Relaxed structures: ZrSiC2

One point defect at a time was put into ZrSiC2: C vacancy (next to 3 Si and 1 Zr); Si vacancy; C interstitial. The perfect cell has 28 atoms. Its lattice was held, and the atoms relaxed.

A neutral Si vacancy in ZrSiC2 (R3m), 28-atom cell, spin-polarized, relaxed in PBE (GPAW):
{"group": "R3", "cell": {"a": 8.77, "c": 16.96}, "sites": [["C", "3a", 0, 0, 0.0006], ["C", "3a", 0, 0, 0.5126], ["C", "9b", 0.0345, 0.8006, 0.176], ["C", "9b", 0.0467, 0.807, 0.6561], ["C", "9b", 0.0899, 0.3606, 0.5013], ["C", "9b", 0.1415, 0.435, 0.9871], ["Si", "9b", 0.0418, 0.8086, 0.5456], ["Si", "9b", 0.1413, 0.4422, 0.8763], ["Zr", "3a", 0, 0, 0.3795], ["Zr", "9b", 0.0528, 0.8123, 0.0426], ["Zr", "9b", 0.1415, 0.4273, 0.3754]]}

A neutral C interstitial in ZrSiC2 (R3m), 28-atom cell, relaxed in PBE (GPAW):
29
Lattice="1.6574 -4.7845 5.6534 4.9722 -0.9569 -5.6534 3.3148 3.8276 5.6534" pbc="T T T"
Si 6.583 0.011 -2.161
Si 5.039 -3.012 -2.09
C 6.58 -0.083 -0.298
C 4.923 -2.885 -0.221
C 3.317 0.093 -0.199
Zr 6.586 1.909 0.474
Zr 6.558 -3.859 0.739
Zr 1.671 -0.956 0.667
Zr 4.949 -0.937 0.682
C 6.594 2.772 2.568
C 6.608 1.417 2.738
C 1.576 -0.943 2.927
C 3.225 -3.686 3.001
C 6.655 -3.665 2.973
C 4.873 -1.011 2.954
C 8.327 -1.006 2.974
C 3.315 1.887 2.957
Si 6.614 -1.837 3.526
Si 4.945 -4.348 3.616
Si 3.203 -1.856 3.579
Si 4.845 0.793 3.566
C 6.534 -1.843 5.402
C 4.945 0.945 5.429
C 3.219 -1.889 5.486
Zr 4.919 -2.799 6.38
Zr 3.253 0.043 6.374
Zr 6.611 -0.004 6.404
Si 4.988 -0.972 9.188
C 5.02 -0.968 11.065
